Relaxed structures: Ga3Al2As4Sb

In Ga3Al2As4Sb, every Al atom was replaced by B or In. Each began in the structure of Ga3Al2As4Sb, and the atoms and the lattice relaxed within its symmetry.

Ga3Al2As4Sb (Cm), relaxed in HISS:
{"group": "Cm", "cell": {"a": 13.461, "b": 4.059, "c": 9.951, "beta": 119.49}, "sites": [["Al", "2a", 0.1114, 0.5, 0.4024], ["Al", "2a", 0.4029, 0, 0.6161], ["As", "2a", 0.0025, 0, 0.7586], ["As", "2a", 0.0971, 0.5, 0.1466], ["As", "2a", 0.2032, 0, 0.5536], ["As", "2a", 0.2968, 0.5, 0.9415], ["Ga", "2a", 0.1981, 0, 0.7975], ["Ga", "2a", 0.2899, 0.5, 0.182], ["Ga", "2a", 0.4981, 0.5, 0.0024], ["Sb", "2a", 0.4, 0, 0.3494]]}

Ga3B2As4Sb (Cm), relaxed in r2SCAN:
{"group": "Cm", "cell": {"a": 12.659, "b": 3.8, "c": 9.428, "beta": 119.03}, "sites": [["As", "2a", 0.0212, 0, 0.2687], ["As", "2a", 0.2129, 0, 0.06], ["As", "2a", 0.2904, 0.5, 0.4696], ["As", "2a", 0.4003, 0, 0.8259], ["B", "2a", 0.1043, 0.5, 0.3966], ["B", "2a", 0.3802, 0, 0.5925], ["Ga", "2a", 0.0041, 0, 0.9964], ["Ga", "2a", 0.2011, 0, 0.7984], ["Ga", "2a", 0.3139, 0.5, 0.225], ["Sb", "2a", 0.0717, 0.5, 0.6169]]}

Ga3B2As4Sb (Cm), relaxed in PBEsol:
{"group": "Cm", "cell": {"a": 12.619, "b": 3.777, "c": 9.406, "beta": 119.04}, "sites": [["As", "2a", 0.0226, 0, 0.2703], ["As", "2a", 0.2134, 0, 0.0604], ["As", "2a", 0.2903, 0.5, 0.4709], ["As", "2a", 0.4003, 0, 0.8245], ["B", "2a", 0.1042, 0.5, 0.3962], ["B", "2a", 0.3792, 0, 0.5911], ["Ga", "2a", 0.0041, 0, 0.9969], ["Ga", "2a", 0.201, 0, 0.7981], ["Ga", "2a", 0.3151, 0.5, 0.2272], ["Sb", "2a", 0.0698, 0.5, 0.6144]]}

Ga3B2As4Sb (Cm), relaxed in HSE06:
{"group": "Cm", "cell": {"a": 12.655, "b": 3.791, "c": 9.435, "beta": 118.97}, "sites": [["As", "2a", 0.0221, 0, 0.27], ["As", "2a", 0.2131, 0, 0.0599], ["As", "2a", 0.2905, 0.5, 0.4706], ["As", "2a", 0.4002, 0, 0.8248], ["B", "2a", 0.1043, 0.5, 0.3971], ["B", "2a", 0.38, 0, 0.5919], ["Ga", "2a", 0.0041, 0, 0.9966], ["Ga", "2a", 0.2006, 0, 0.7976], ["Ga", "2a", 0.3143, 0.5, 0.226], ["Sb", "2a", 0.0706, 0.5, 0.6156]]}

Ga3B2As4Sb (Cm), relaxed in HISS:
{"group": "Cm", "cell": {"a": 12.583, "b": 3.77, "c": 9.376, "beta": 118.98}, "sites": [["As", "2a", 0.0214, 0, 0.2693], ["As", "2a", 0.2128, 0, 0.0598], ["As", "2a", 0.2907, 0.5, 0.47], ["As", "2a", 0.4002, 0, 0.8256], ["B", "2a", 0.1041, 0.5, 0.3967], ["B", "2a", 0.3804, 0, 0.5922], ["Ga", "2a", 0.0041, 0, 0.9966], ["Ga", "2a", 0.2009, 0, 0.7981], ["Ga", "2a", 0.3139, 0.5, 0.2252], ["Sb", "2a", 0.0715, 0.5, 0.6165]]}

Ga3In2As4Sb (Cm), relaxed in HISS:
{"group": "Cm", "cell": {"a": 13.761, "b": 4.169, "c": 10.223, "beta": 119.05}, "sites": [["As", "2a", 0.1993, 0, 0.0569], ["As", "2a", 0.2979, 0.5, 0.4331], ["As", "2a", 0.4049, 0, 0.8644], ["As", "2a", 0.4858, 0.5, 0.2277], ["Ga", "2a", 0.0012, 0, 0.9981], ["Ga", "2a", 0.2149, 0, 0.8273], ["Ga", "2a", 0.2956, 0.5, 0.1922], ["In", "2a", 0.0937, 0.5, 0.383], ["In", "2a", 0.393, 0, 0.6], ["Sb", "2a", 0.1137, 0.5, 0.6672]]}
